Relaxed structures: BaIrAgIn2

In BaIrAgIn2, one Ag atom in 5 was replaced by Zn or Pd. All runs used one cell of 25 atoms, in which the atoms and the lattice relaxed.

BaIrAgIn2 (I4mm), relaxed in PBEsol (GPAW):
{"group": "I4mm", "cell": {"a": 4.538, "c": 11.831}, "sites": [["Ag", "2a", 0, 0, 0.6075], ["Ba", "2a", 0, 0, 0.9978], ["In", "4b", 0, 0.5, 0.2574], ["Ir", "2a", 0, 0, 0.3798]]}

Zn substituting for Ag in BaIrAgIn2 (I4mm), 1 in 5, relaxed in PBEsol (GPAW):
{"group": "I4", "cell": {"a": 10.155, "c": 11.765}, "sites": [["Ag", "8c", 0.1001, 0.3005, 0.6908], ["Ba", "2a", 0, 0, 0.8004], ["Ba", "8c", 0.1021, 0.3019, 0.3017], ["In", "4b", 0, 0.5, 0.0401], ["In", "8c", 0.0983, 0.8032, 0.0465], ["In", "8c", 0.1005, 0.7993, 0.54], ["Ir", "2a", 0, 0, 0.4179], ["Ir", "8c", 0.0992, 0.2974, 0.9198], ["Zn", "2a", 0, 0, 0.2064]]}

Pd substituting for Ag in BaIrAgIn2 (I4mm), 1 in 5, relaxed in PBEsol (GPAW):
{"group": "I4", "cell": {"a": 10.135, "c": 11.748}, "sites": [["Ag", "8c", 0.0982, 0.2986, 0.6933], ["Ba", "2a", 0, 0, 0.8038], ["Ba", "8c", 0.0998, 0.2981, 0.3017], ["In", "4b", 0, 0.5, 0.0435], ["In", "8c", 0.0982, 0.8014, 0.0453], ["In", "8c", 0.099, 0.8042, 0.5419], ["Ir", "2a", 0, 0, 0.4075], ["Ir", "8c", 0.1021, 0.3001, 0.9224], ["Pd", "2a", 0, 0, 0.1832]]}
